Relaxed structures: Ba3In2O6

Shear strain was applied to Ba3In2O6 between [110] and [001]. The strain is the decrease of the right angle between them, in hundredths of a radian. Only the atoms relaxed in the strained cells.

Ba3In2O6 (I4/mmm), relaxed in HSE06 (our DFT code):
{"group": "I4/mmm", "cell": {"a": 4.193, "c": 21.633}, "sites": [["Ba", "2a", 0, 0, 0], ["Ba", "4e", 0, 0, 0.1832], ["In", "4e", 0, 0, 0.3972], ["O", "4e", 0, 0, 0.3014], ["O", "8g", 0, 0.5, 0.0839]]}

Ba3In2O6 (I4/mmm), relaxed in BEEF-vdW (VASP):
{"group": "I4/mmm", "cell": {"a": 4.269, "c": 21.875}, "sites": [["Ba", "2a", 0, 0, 0], ["Ba", "4e", 0, 0, 0.1832], ["In", "4e", 0, 0, 0.3975], ["O", "4e", 0, 0, 0.301], ["O", "8g", 0, 0.5, 0.0837]]}

Ba3In2O6 (I4/mmm), relaxed in HSE12 (our DFT code):
{"group": "I4/mmm", "cell": {"a": 4.182, "c": 21.603}, "sites": [["Ba", "2a", 0, 0, 0], ["Ba", "4e", 0, 0, 0.1832], ["In", "4e", 0, 0, 0.3972], ["O", "4e", 0, 0, 0.3016], ["O", "8g", 0, 0.5, 0.084]]}

Ba3In2O6 (I4/mmm), +1.5% shear strain between [110] and [001], relaxed in HSE06 (our DFT code):
{"group": "C2/m", "cell": {"a": 5.93, "b": 5.93, "c": 11.172, "beta": 104.53}, "sites": [["Ba", "2a", 0, 0, 0], ["Ba", "4i", 0.1825, 0, 0.3664], ["In", "4i", 0.1034, 0.5, 0.2057], ["O", "4i", 0.1972, 0.5, 0.3972], ["O", "8j", 0.1658, 0.251, 0.8321]]}

Ba3In2O6 (I4/mmm), +1.5% shear strain between [110] and [001], relaxed in PBEsol (our DFT code):
{"group": "C2/m", "cell": {"a": 5.92, "b": 5.92, "c": 11.068, "beta": 104.65}, "sites": [["Ba", "2a", 0, 0, 0], ["Ba", "4i", 0.1819, 0, 0.3657], ["In", "4i", 0.1029, 0.5, 0.2049], ["O", "4i", 0.1983, 0.5, 0.3989], ["O", "8j", 0.1664, 0.2512, 0.8328]]}

Ba3In2O6 (I4/mmm), +1.5% shear strain between [110] and [001], relaxed in r2SCAN (our DFT code):
{"group": "C2/m", "cell": {"a": 5.944, "b": 5.943, "c": 11.185, "beta": 104.55}, "sites": [["Ba", "2a", 0, 0, 0], ["Ba", "4i", 0.1821, 0, 0.3663], ["In", "4i", 0.1027, 0.5, 0.2047], ["O", "4i", 0.1968, 0.5, 0.3968], ["O", "8j", 0.1659, 0.2511, 0.8319]]}

Ba3In2O6 (I4/mmm), +1.5% shear strain between [110] and [001], relaxed in BEEF-vdW (VASP):
{"group": "C2/m", "cell": {"a": 6.037, "b": 6.037, "c": 11.302, "beta": 104.63}, "sites": [["Ba", "2a", 0, 0, 0], ["Ba", "4i", 0.1826, 0, 0.3665], ["In", "4i", 0.1031, 0.5, 0.205], ["O", "4i", 0.1979, 0.5, 0.3981], ["O", "8j", 0.166, 0.2512, 0.8325]]}

Ba3In2O6 (I4/mmm), +3% shear strain between [110] and [001], relaxed in HSE06 (our DFT code):
{"group": "C2/m", "cell": {"a": 5.93, "b": 5.93, "c": 11.13, "beta": 103.73}, "sites": [["Ba", "2a", 0, 0, 0], ["Ba", "4i", 0.1817, 0, 0.3665], ["In", "4i", 0.1039, 0.5, 0.2057], ["O", "4i", 0.1959, 0.5, 0.3972], ["O", "8j", 0.1655, 0.2521, 0.8321]]}

Ba3In2O6 (I4/mmm), +3% shear strain between [110] and [001], relaxed in PBEsol (our DFT code):
{"group": "C2/m", "cell": {"a": 5.921, "b": 5.92, "c": 11.026, "beta": 103.85}, "sites": [["Ba", "2a", 0, 0, 0], ["Ba", "4i", 0.1809, 0, 0.3657], ["In", "4i", 0.1033, 0.5, 0.2049], ["O", "4i", 0.1969, 0.5, 0.3989], ["O", "8j", 0.1664, 0.2525, 0.8328]]}

Ba3In2O6 (I4/mmm), +3% shear strain between [110] and [001], relaxed in r2SCAN (our DFT code):
{"group": "C2/m", "cell": {"a": 5.944, "b": 5.943, "c": 11.143, "beta": 103.74}, "sites": [["Ba", "2a", 0, 0, 0], ["Ba", "4i", 0.1811, 0, 0.3663], ["In", "4i", 0.103, 0.5, 0.2047], ["O", "4i", 0.1952, 0.5, 0.3968], ["O", "8j", 0.1659, 0.2521, 0.8319]]}

Ba3In2O6 (I4/mmm), +3% shear strain between [110] and [001], relaxed in BEEF-vdW (VASP):
{"group": "C2/m", "cell": {"a": 6.038, "b": 6.037, "c": 11.259, "beta": 103.83}, "sites": [["Ba", "2a", 0, 0, 0], ["Ba", "4i", 0.1818, 0, 0.3665], ["In", "4i", 0.1037, 0.5, 0.2051], ["O", "4i", 0.1968, 0.5, 0.3981], ["O", "8j", 0.1658, 0.2523, 0.8325]]}

Ba3In2O6 (I4/mmm), +4.5% shear strain between [110] and [001], relaxed in HSE06 (our DFT code):
{"group": "C2/m", "cell": {"a": 5.931, "b": 5.93, "c": 11.088, "beta": 102.92}, "sites": [["Ba", "2a", 0, 0, 0], ["Ba", "4i", 0.1809, 0, 0.3665], ["In", "4i", 0.1044, 0.5, 0.2057], ["O", "4i", 0.1945, 0.5, 0.3972], ["O", "8j", 0.1653, 0.2531, 0.832]]}

Ba3In2O6 (I4/mmm), +4.5% shear strain between [110] and [001], relaxed in PBEsol (our DFT code):
{"group": "C2/m", "cell": {"a": 5.921, "b": 5.92, "c": 10.984, "beta": 103.04}, "sites": [["Ba", "2a", 0, 0, 0], ["Ba", "4i", 0.18, 0, 0.3658], ["In", "4i", 0.1037, 0.5, 0.2049], ["O", "4i", 0.1957, 0.5, 0.3989], ["O", "8j", 0.1665, 0.2537, 0.8327]]}

Ba3In2O6 (I4/mmm), +4.5% shear strain between [110] and [001], relaxed in r2SCAN (our DFT code):
{"group": "C2/m", "cell": {"a": 5.945, "b": 5.943, "c": 11.101, "beta": 102.94}, "sites": [["Ba", "2a", 0, 0, 0], ["Ba", "4i", 0.1801, 0, 0.3664], ["In", "4i", 0.1033, 0.5, 0.2047], ["O", "4i", 0.1936, 0.5, 0.3968], ["O", "8j", 0.1658, 0.2532, 0.8319]]}

Ba3In2O6 (I4/mmm), +4.5% shear strain between [110] and [001], relaxed in BEEF-vdW (VASP):
{"group": "C2/m", "cell": {"a": 6.038, "b": 6.037, "c": 11.217, "beta": 103.02}, "sites": [["Ba", "2a", 0, 0, 0], ["Ba", "4i", 0.181, 0, 0.3666], ["In", "4i", 0.1043, 0.5, 0.2051], ["O", "4i", 0.1957, 0.5, 0.3981], ["O", "8j", 0.1656, 0.2534, 0.8325]]}

Ba3In2O6 (I4/mmm), +4.5% shear strain between [110] and [001], relaxed in HSE12 (our DFT code):
{"group": "C2/m", "cell": {"a": 5.915, "b": 5.914, "c": 11.073, "beta": 102.9}, "sites": [["Ba", "2a", 0, 0, 0], ["Ba", "4i", 0.1808, 0, 0.3666], ["In", "4i", 0.1042, 0.5, 0.2057], ["O", "4i", 0.1941, 0.5, 0.3969], ["O", "8j", 0.1653, 0.2531, 0.832]]}
